Relaxed structures: CsPbBr3

A uniaxial stress strained CsPbBr3 along [110]. Positive strain is tensile. The atoms and the rest of the lattice relaxed, so that the only stress is the imposed one.

CsPbBr3 (Pm-3m), unstable to distortion according to a learned potential, relaxed in LAK (VASP):
{"group": "Pm-3m", "cell": {"a": 5.99}, "sites": [["Br", "3c", 0, 0.5, 0.5], ["Cs", "1a", 0, 0, 0], ["Pb", "1b", 0.5, 0.5, 0.5]]}

CsPbBr3 (Pm-3m), -3% uniaxial strain along [110], relaxed in r2SCAN (VASP):
{"group": "Cmmm", "cell": {"a": 8.139, "b": 8.569, "c": 5.941}, "sites": [["Br", "2b", 0, 0.5, 0], ["Br", "4f", 0.25, 0.25, 0.5], ["Cs", "2a", 0, 0, 0], ["Pb", "2c", 0, 0.5, 0.5]]}

CsPbBr3 (Pm-3m), -3% uniaxial strain along [110], relaxed in LAK (VASP):
{"group": "Cmmm", "cell": {"a": 8.217, "b": 8.664, "c": 5.998}, "sites": [["Br", "2b", 0, 0.5, 0], ["Br", "4f", 0.25, 0.25, 0.5], ["Cs", "2a", 0, 0, 0], ["Pb", "2c", 0, 0.5, 0.5]]}

CsPbBr3 (Pm-3m), -1.5% uniaxial strain along [110], relaxed in r2SCAN (VASP):
{"group": "Cmmm", "cell": {"a": 8.265, "b": 8.479, "c": 5.937}, "sites": [["Br", "2b", 0, 0.5, 0], ["Br", "4f", 0.25, 0.25, 0.5], ["Cs", "2a", 0, 0, 0], ["Pb", "2c", 0, 0.5, 0.5]]}

CsPbBr3 (Pm-3m), -1.5% uniaxial strain along [110], relaxed in LAK (VASP):
{"group": "Cmmm", "cell": {"a": 8.345, "b": 8.568, "c": 5.994}, "sites": [["Br", "2b", 0, 0.5, 0], ["Br", "4f", 0.25, 0.25, 0.5], ["Cs", "2a", 0, 0, 0], ["Pb", "2c", 0, 0.5, 0.5]]}

CsPbBr3 (Pm-3m), +1.5% uniaxial strain along [110], relaxed in r2SCAN (VASP):
{"group": "Cmmm", "cell": {"a": 8.304, "b": 8.516, "c": 5.929}, "sites": [["Br", "2b", 0, 0.5, 0], ["Br", "4f", 0.25, 0.25, 0.5], ["Cs", "2a", 0, 0, 0], ["Pb", "2c", 0, 0.5, 0.5]]}

CsPbBr3 (Pm-3m), +1.5% uniaxial strain along [110], relaxed in PBEsol (VASP):
{"group": "Cmmm", "cell": {"a": 8.205, "b": 8.42, "c": 5.863}, "sites": [["Br", "2b", 0, 0.5, 0], ["Br", "4f", 0.25, 0.25, 0.5], ["Cs", "2a", 0, 0, 0], ["Pb", "2c", 0, 0.5, 0.5]]}

CsPbBr3 (Pm-3m), +1.5% uniaxial strain along [110], relaxed in LAK (VASP):
{"group": "Cmmm", "cell": {"a": 8.377, "b": 8.599, "c": 5.987}, "sites": [["Br", "2b", 0, 0.5, 0], ["Br", "4f", 0.25, 0.25, 0.5], ["Cs", "2a", 0, 0, 0], ["Pb", "2c", 0, 0.5, 0.5]]}

CsPbBr3 (Pm-3m), +3% uniaxial strain along [110], relaxed in r2SCAN (VASP):
{"group": "Cmmm", "cell": {"a": 8.22, "b": 8.642, "c": 5.926}, "sites": [["Br", "2b", 0, 0.5, 0], ["Br", "4f", 0.25, 0.25, 0.5], ["Cs", "2a", 0, 0, 0], ["Pb", "2c", 0, 0.5, 0.5]]}

CsPbBr3 (Pm-3m), +3% uniaxial strain along [110], relaxed in LAK (VASP):
{"group": "Cmmm", "cell": {"a": 8.286, "b": 8.726, "c": 5.984}, "sites": [["Br", "2b", 0, 0.5, 0], ["Br", "4f", 0.25, 0.25, 0.5], ["Cs", "2a", 0, 0, 0], ["Pb", "2c", 0, 0.5, 0.5]]}

CsPbBr3 (Pm-3m), +3% uniaxial strain along [110], other dimensions held, relaxed in r2SCAN (VASP):
{"group": "Cmmm", "cell": {"a": 8.391, "b": 8.642, "c": 5.933}, "sites": [["Br", "2b", 0, 0.5, 0], ["Br", "4f", 0.25, 0.25, 0.5], ["Cs", "2a", 0, 0, 0], ["Pb", "2c", 0, 0.5, 0.5]]}

CsPbBr3 (Pm-3m), +3% uniaxial strain along [110], other dimensions held, relaxed in LAK (VASP):
{"group": "Cmmm", "cell": {"a": 8.472, "b": 8.726, "c": 5.99}, "sites": [["Br", "2b", 0, 0.5, 0], ["Br", "4f", 0.25, 0.25, 0.5], ["Cs", "2a", 0, 0, 0], ["Pb", "2c", 0, 0.5, 0.5]]}
